Relaxed structures: InN

The crystal structure of InN was changed from R3m to rocksalt, wurtzite, zinc blende or NiAs type. The composition was held, and the atoms and the lattice relaxed within each structure's symmetry.

InN (Fm-3m), relaxed in r2SCAN (VASP):
{"group": "Fm-3m", "cell": {"a": 4.662}, "sites": [["In", "4a", 0, 0, 0], ["N", "4b", 0, 0, 0.5]]}

InN (P63mc), relaxed in r2SCAN (VASP):
{"group": "P6_3mc", "cell": {"a": 3.551, "c": 5.729}, "sites": [["In", "2b", "1/3", "2/3", 0.9983], ["N", "2b", "1/3", "2/3", 0.3777]]}

InN (P63/mmc), relaxed in r2SCAN (VASP):
{"group": "P6_3/mmc", "cell": {"a": 3.263, "c": 5.652}, "sites": [["In", "2a", 0, 0, 0], ["N", "2c", "1/3", "2/3", 0.25]]}
